Crystal record: Mg15Pr6Fe8C (Fm-3m)

The starting structure is that of Mg23Ce6C (Fm-3m), with Ce replaced by Pr, and the Mg on one of its sites replaced by Fe.

VASP relaxed the atoms and the lattice in PBE, with PBE PAW potentials (C, Mg, Fe_pv, Pr_3), a 520 eV cutoff, Gaussian smearing of 0.1 eV and 4×4×4 k-points along the computed cell's own vectors. The spins are collinear and spin–orbit coupling is left out, so no moment has an orbital part. An atom's moment is the part within a sphere round it, so the atoms' moments needn't add up to the cell's. In a test, such moments on V to Ni lay typically 0.2 to 0.4 μB from measured ordered moments. In a test, a search of spin orders like the one below ended with antiparallel spins for three in four known antiferromagnets, and with parallel ones for seven in eight ferromagnets.

Computing times, on virtual CPUs of a shared server
Method | k-points | Work | Runs | Total CPU time
PBE (VASP) | 4×4×4 | 1 cell of 30 atoms, relaxed | 5 | 5.9 h
A total includes any relaxation, mostly from another method's geometry, and further runs for band edges, spin states, other properties or references, whose cells and meshes can differ.

A machine-learned potential finds that the relaxed structure, once disturbed, distorts and gains about 107 meV per atom or more. The 4f electrons of Pr are frozen in the core, as in Pr³⁺, so no computed moment includes theirs. By Hund's rules the free ion has 3.2 μB, from spin and orbit together, and a crystal's field can lower that. The PBE formation energy is against the pure elements, each relaxed by the same method, and has no fitted corrections. In a test on known compounds, such values lay typically 0.05 eV per atom from measured enthalpies, and over 0.18 in one case of ten.

Net spin moment of the 30-atom cell, without the 4f electrons of Pr: PBE gives 21.42 μB
Formation energy: PBE gives 0.267 eV/atom
Volume: PBE gives 21.22 Å³ per atom

In PBE the state given has parallel spins, and no gap or one of under 0.1 eV. Its spins started with sizes of 3 μB on Fe. The crystal was first relaxed from a start with parallel spins, and two other patterns of signs were then tried at that geometry. The first state is the one given. The nearest other had antiparallel spins that don't cancel, with a net moment of 16.43 μB for this cell, and lay 64 meV per atom of Fe above it. An order that wasn't tried may lie lower. The relaxation kept the symmetry of the atoms and their starting spins. Any distortions of under 0.02 Å were then averaged out.

As the formation energy is positive, the crystal is unstable against its elements in this method.

The crystal is cubic, Fm-3m (No. 225), with a = 13.655 Å. These and the sites are of the conventional cell, and the computed one has 30 atoms.

Element | Site | Position | Spin moment in PBE, without the 4f electrons of Pr (μB)
C | 4a | 0, 0, 0 | 0.04
Mg | 32f | 0.1743, 0.1743, 0.1743 | −0.01
Mg | 24d | 0, 1/4, 1/4 | −0.02
Mg | 4b | 0, 0, 1/2 | −0.04
Fe | 32f | 0.1130, 0.1130, 0.3870 | 2.84
Pr | 24e | 0, 0, 0.1995 | −0.01